Computed properties of SrGaSi (Pmmm)

The starting structure is a calculated one from the Alexandria database (agm003606906).

We optimised the atoms and lattice with plane-wave r2SCAN in our DFT code, keeping the symmetry. For comparison we relaxed it with the hybrid HSE06 (our DFT code).

Computing times, on virtual CPUs of a shared AMD EPYC server
Method | k-points | One run
r2SCAN (our DFT code) | 9×8×5 | 52 s on 1 CPU
r2SCAN (VASP) | 9×8×5 | not given
r2SCAN+SOC (our DFT code) | 9×8×5 | 86 s on 1 CPU
HSE06 (our DFT code) | 7×7×4 | 60 s on 2 CPUs
HSE12+SOC (our DFT code) | 7×7×4 | 2.6 min on 8 CPUs
One run is the wall time to compute the 6-atom cell from scratch, at fixed geometry with those k-points, plus any analysis of its bands, orbitals and charges, which differs between methods.

The plasma energy is the unscreened one, from the bands' slopes on the Fermi surface, which was sampled on a fine grid of its own, and not on the k-mesh. It is not the plasmon's energy, which is shifted by transitions between bands. Among metals that have been measured, Drude fits to optical data mostly come within 10% of such values for simple and noble metals. They are up to about 40% lower for transition metals and their compounds, and lower still for strongly correlated ones. The mean over directions is a root mean square. The product ρλ of resistivity and mean free path follows from the Fermi surface alone, which was sampled on a fine grid of its own, and not on the k-mesh. It assumes one mean free path λ for all electrons, and gives neither ρ nor λ by itself. The smaller it is, the less resistivity a thin film's or wire's surfaces add. As a guide to real films it is rough: among metals that have been measured, fits to resistivity against thickness match it for some, and are larger for most, at times tenfold. The mean over directions is a harmonic one. HSE06 tends to make a metal's bands too wide and its moments too large, so a GGA is often nearer to measurement.

Orthorhombic, Pmmm (No. 47), with a = 4.177 Å, b = 4.747 Å, c = 7.229 Å
Si 2t (1/2, 1/2, 0.163)
Ga 2r (0, 1/2, 0.331)
Sr 1a (0, 0, 0), 1d (1/2, 0, 1/2)

Formation energy (eV/atom): r2SCAN gives −0.556, HSE06 gives −0.482
Volume per atom (Å³): r2SCAN gives 23.89, HSE06 gives 24.04
Drude plasma energy (mean over directions), in eV: r2SCAN gives 3.87
Resistivity times mean free path, ρλ (mean over directions), in 10⁻¹⁶ Ω m²: r2SCAN gives 21.7

It has no band gap in r2SCAN. It has none in HSE06 or HSE12+SOC either.

A sample of this composition has been made, with a cell that fits P6/mmm (Imai et al., 2002).

At 0 K, PBEsol in our DFT code finds an imaginary vibration in a supercell of 108 atoms, which may only come from too few k-points.